Crystal record: In2Ga4NP4As (P1)

This crystal was built from In6NP4As (R3; itself made from InP by substitution) by replacing 66.7% of the In by Ga in an ordered pattern.

The DFT code relaxed the cell in r2SCAN, with the DFT code's soft PAW datasets, plane waves to 500 eV, Gaussian smearing of 0.02 eV. A copy was also relaxed with the hybrid HSE06 and PBEsol.

Computing times, on virtual CPUs of a shared AMD EPYC server
Method | k-points | One run
r2SCAN | 4×4×4 | 2.6 min on 1 CPU
PBEsol | 4×4×4 | 94 s on 1 CPU
r2SCAN+D3(BJ)+SOC | 4×4×4 | 2.2 min on 2 CPUs
LC-ωPBE | 3×3×3 | 2.6 min on 1 CPU
HSE06 | 3×3×3 | 74 s on 2 CPUs
One run is the wall time to compute the 12-atom cell from scratch, at fixed geometry with those k-points, plus any analysis of its bands, orbitals and charges, which differs between methods. Semilocal runs correct the energies, forces and stresses of LC-ωPBE and HSE06 for a coarse k-mesh, and a single run's time leaves them out.

The formation energy's elemental references include orthorhombic P. The HSE06 k-mesh is coarse, which can put its gap about 0.1 eV off.

Band gap (eV): r2SCAN gives 0.62, HSE06 gives 1.03, PBEsol gives 0.23
Formation energy (eV/atom): r2SCAN gives −0.386, HSE06 gives −0.350, PBEsol gives −0.267
Volume per atom (Å³): r2SCAN gives 20.52, HSE06 gives 20.56, PBEsol gives 20.32
Bulk modulus (GPa): PBEsol gives 83

In r2SCAN the gap is direct. LC-ωPBE typically makes a semiconductor's gap 4.5 eV too wide. The hybrid LC-ωPBE in a DFT program disagrees on the band gap, giving 5.76 eV. The tight-binding model GFN1-xTB has no result, as it failed a test of convergence.

At 0 K, r2SCAN finds no imaginary vibration at the zone centre. Its r2SCAN energy of mixing from In6NP4As and Ga6NP4As in the R3 structure is −7 meV/atom.

The crystal is triclinic (P1). Its primitive cell in extended XYZ format, in Å:
12
Lattice="3.3409 -1.9191 -6.3848 -3.3109 -1.9446 -6.3612 0.0371 3.8754 -6.3766" pbc="T T T"
N -0.031 -0.1 -12.045
P 1.215 1.984 -8.761
P -2.265 0.028 -8.653
P -0.019 0.14 -5.484
P 1.143 -2.017 -8.834
As 0.197 0.004 -18.355
Ga 0.07 -0.023 -15.961
Ga -1.896 -0.084 -12.72
Ga 1.044 -1.653 -12.656
Ga 0.031 0.028 -3.102
In -0.007 -0.005 -9.81
In 0.97 1.778 -12.698